Relaxed structures: SiSn

One point defect at a time was put into SiSn: Si vacancy (site 1 of 4); Sn vacancy (site 3 of 4); Sn vacancy (site 4 of 4). The perfect cell has 32 atoms. Its lattice was held, and the atoms relaxed.

A neutral Si vacancy (site 1 of 4) in SiSn (P3m1), 32-atom cell, relaxed in r2SCAN (our DFT code):
{"group": "P3m1", "cell": {"a": 8.496, "c": 13.908}, "sites": [["Si", "1a", 0, 0, 0.0871], ["Si", "1a", 0, 0, 0.9184], ["Si", "1b", "1/3", "2/3", 0.34], ["Si", "3d", 0.3243, 0.1621, 0.3448], ["Si", "3d", 0.5001, 0.0001, 0.5872], ["Si", "3d", 0.5002, 0.0004, 0.919], ["Si", "3d", 0.5004, 0.0007, 0.0891], ["Sn", "1a", 0, 0, 0.4298], ["Sn", "1b", "1/3", "2/3", 0.1514], ["Sn", "1c", "2/3", "1/3", 0.6501], ["Sn", "1c", "2/3", "1/3", 0.8556], ["Sn", "3d", 0.1617, 0.3234, 0.6445], ["Sn", "3d", 0.1664, 0.3327, 0.8532], ["Sn", "3d", 0.3301, 0.1651, 0.154], ["Sn", "3d", 0.501, 0.002, 0.4007]]}

A neutral Si vacancy (site 1 of 4) in SiSn (P3m1), 32-atom cell, relaxed in PBEsol (our DFT code):
{"group": "P3m1", "cell": {"a": 8.468, "c": 13.844}, "sites": [["Si", "1b", "1/3", "2/3", 0.0877], ["Si", "1b", "1/3", "2/3", 0.9188], ["Si", "1c", "2/3", "1/3", 0.3411], ["Si", "3d", 0.1707, 0.3414, 0.3464], ["Si", "3d", 0.3327, 0.1664, 0.0878], ["Si", "3d", 0.3331, 0.1665, 0.9171], ["Si", "3d", 0.3396, 0.1698, 0.5921], ["Sn", "1a", 0, 0, 0.6459], ["Sn", "1a", 0, 0, 0.8521], ["Sn", "1b", "1/3", "2/3", 0.4329], ["Sn", "1c", "2/3", "1/3", 0.1523], ["Sn", "3d", 0.0024, 0.5012, 0.8501], ["Sn", "3d", 0.0351, 0.5176, 0.6397], ["Sn", "3d", 0.168, 0.3359, 0.1553], ["Sn", "3d", 0.3318, 0.1659, 0.4047]]}

A neutral Si vacancy (site 1 of 4) in SiSn (P3m1), 32-atom cell, relaxed in LDA (CP2K):
{"group": "P3m1", "cell": {"a": 8.354, "c": 13.672}, "sites": [["Si", "1b", "1/3", "2/3", 0.0879], ["Si", "1b", "1/3", "2/3", 0.9179], ["Si", "1c", "2/3", "1/3", 0.341], ["Si", "3d", 0.1705, 0.3411, 0.3466], ["Si", "3d", 0.3328, 0.1664, 0.0884], ["Si", "3d", 0.3331, 0.1666, 0.9165], ["Si", "3d", 0.3373, 0.1686, 0.591], ["Sn", "1a", 0, 0, 0.6479], ["Sn", "1a", 0, 0, 0.8525], ["Sn", "1b", "1/3", "2/3", 0.432], ["Sn", "1c", "2/3", "1/3", 0.1523], ["Sn", "3d", 0.0024, 0.5012, 0.8501], ["Sn", "3d", 0.0279, 0.514, 0.6411], ["Sn", "3d", 0.1682, 0.3363, 0.1551], ["Sn", "3d", 0.3319, 0.166, 0.4042]]}

A neutral Sn vacancy (site 3 of 4) in SiSn (P3m1), 32-atom cell, relaxed in r2SCAN (our DFT code):
{"group": "P3m1", "cell": {"a": 8.496, "c": 13.908}, "sites": [["Si", "1a", 0, 0, 0.0938], ["Si", "1a", 0, 0, 0.5965], ["Si", "1a", 0, 0, 0.9251], ["Si", "1b", "1/3", "2/3", 0.1438], ["Si", "3d", 0.0015, 0.5007, 0.5927], ["Si", "3d", 0.0031, 0.5015, 0.929], ["Si", "3d", 0.017, 0.5085, 0.0994], ["Si", "3d", 0.3339, 0.1669, 0.347], ["Sn", "1a", 0, 0, 0.4086], ["Sn", "1c", "2/3", "1/3", 0.6565], ["Sn", "1c", "2/3", "1/3", 0.8672], ["Sn", "3d", 0.0154, 0.5077, 0.4038], ["Sn", "3d", 0.1672, 0.3343, 0.8635], ["Sn", "3d", 0.1672, 0.3345, 0.6581], ["Sn", "3d", 0.3311, 0.1655, 0.1589]]}

A neutral Sn vacancy (site 3 of 4) in SiSn (P3m1), 32-atom cell, relaxed in PBEsol (our DFT code):
{"group": "P3m1", "cell": {"a": 8.468, "c": 13.844}, "sites": [["Si", "1a", 0, 0, 0.1349], ["Si", "1c", "2/3", "1/3", 0.0955], ["Si", "1c", "2/3", "1/3", 0.5958], ["Si", "1c", "2/3", "1/3", 0.9266], ["Si", "3d", 0.0068, 0.5034, 0.3531], ["Si", "3d", 0.1601, 0.3201, 0.1008], ["Si", "3d", 0.1647, 0.3295, 0.5897], ["Si", "3d", 0.1655, 0.331, 0.9296], ["Sn", "1b", "1/3", "2/3", 0.6511], ["Sn", "1b", "1/3", "2/3", 0.8635], ["Sn", "1c", "2/3", "1/3", 0.4068], ["Sn", "3d", 0.1464, 0.2928, 0.3997], ["Sn", "3d", 0.3317, 0.1659, 0.6578], ["Sn", "3d", 0.3323, 0.1661, 0.8633], ["Sn", "3d", 0.5019, 0.0039, 0.1641]]}

A neutral Sn vacancy (site 3 of 4) in SiSn (P3m1), 32-atom cell, relaxed in LDA (CP2K):
{"group": "P3m1", "cell": {"a": 8.354, "c": 13.672}, "sites": [["Si", "1a", 0, 0, 0.1441], ["Si", "1c", "2/3", "1/3", 0.0944], ["Si", "1c", "2/3", "1/3", 0.5968], ["Si", "1c", "2/3", "1/3", 0.9242], ["Si", "3d", 0.0019, 0.5009, 0.3487], ["Si", "3d", 0.1594, 0.3189, 0.1004], ["Si", "3d", 0.1652, 0.3303, 0.9281], ["Si", "3d", 0.1653, 0.3307, 0.592], ["Sn", "1b", "1/3", "2/3", 0.6547], ["Sn", "1b", "1/3", "2/3", 0.8655], ["Sn", "1c", "2/3", "1/3", 0.4086], ["Sn", "3d", 0.1551, 0.3102, 0.4026], ["Sn", "3d", 0.3321, 0.1661, 0.6584], ["Sn", "3d", 0.3323, 0.1662, 0.8629], ["Sn", "3d", 0.5015, 0.003, 0.1603]]}

A neutral Sn vacancy (site 4 of 4) in SiSn (P3m1), 32-atom cell, relaxed in r2SCAN (our DFT code):
{"group": "P3m1", "cell": {"a": 8.496, "c": 13.908}, "sites": [["Si", "1b", "1/3", "2/3", 0.0888], ["Si", "1b", "1/3", "2/3", 0.5898], ["Si", "1b", "1/3", "2/3", 0.9199], ["Si", "1c", "2/3", "1/3", 0.34], ["Si", "3d", 0.1664, 0.3328, 0.3401], ["Si", "3d", 0.3155, 0.1577, 0.9138], ["Si", "3d", 0.3304, 0.1652, 0.0817], ["Si", "3d", 0.3341, 0.167, 0.5938], ["Sn", "1a", 0, 0, 0.6554], ["Sn", "1b", "1/3", "2/3", 0.4024], ["Sn", "1c", "2/3", "1/3", 0.1478], ["Sn", "3d", 0.0019, 0.501, 0.6551], ["Sn", "3d", 0.1659, 0.3319, 0.1508], ["Sn", "3d", 0.3318, 0.1659, 0.4042], ["Sn", "3d", 0.5011, 0.0022, 0.8601]]}

A neutral Sn vacancy (site 4 of 4) in SiSn (P3m1), 32-atom cell, relaxed in PBEsol (our DFT code):
{"group": "P3m1", "cell": {"a": 8.468, "c": 13.844}, "sites": [["Si", "1b", "1/3", "2/3", 0.0887], ["Si", "1b", "1/3", "2/3", 0.5909], ["Si", "1b", "1/3", "2/3", 0.9191], ["Si", "1c", "2/3", "1/3", 0.3376], ["Si", "3d", 0.1664, 0.3328, 0.3403], ["Si", "3d", 0.298, 0.149, 0.9107], ["Si", "3d", 0.3289, 0.1645, 0.0795], ["Si", "3d", 0.3373, 0.1687, 0.5946], ["Sn", "1a", 0, 0, 0.6502], ["Sn", "1b", "1/3", "2/3", 0.4032], ["Sn", "1c", "2/3", "1/3", 0.1447], ["Sn", "3d", 0.0031, 0.5015, 0.6584], ["Sn", "3d", 0.1657, 0.3313, 0.1509], ["Sn", "3d", 0.3325, 0.1663, 0.4044], ["Sn", "3d", 0.5032, 0.0064, 0.8641]]}

A neutral Sn vacancy (site 4 of 4) in SiSn (P3m1), 32-atom cell, relaxed in LDA (CP2K):
{"group": "P3m1", "cell": {"a": 8.354, "c": 13.672}, "sites": [["Si", "1b", "1/3", "2/3", 0.0888], ["Si", "1b", "1/3", "2/3", 0.5899], ["Si", "1b", "1/3", "2/3", 0.9185], ["Si", "1c", "2/3", "1/3", 0.341], ["Si", "3d", 0.1662, 0.3324, 0.3404], ["Si", "3d", 0.3134, 0.1567, 0.9107], ["Si", "3d", 0.3294, 0.1647, 0.0809], ["Si", "3d", 0.3297, 0.1648, 0.5957], ["Sn", "1a", 0, 0, 0.6681], ["Sn", "1b", "1/3", "2/3", 0.4023], ["Sn", "1c", "2/3", "1/3", 0.1469], ["Sn", "3d", 0.001, 0.5005, 0.6541], ["Sn", "3d", 0.1659, 0.3317, 0.1508], ["Sn", "3d", 0.3311, 0.1656, 0.4054], ["Sn", "3d", 0.5008, 0.0017, 0.8578]]}
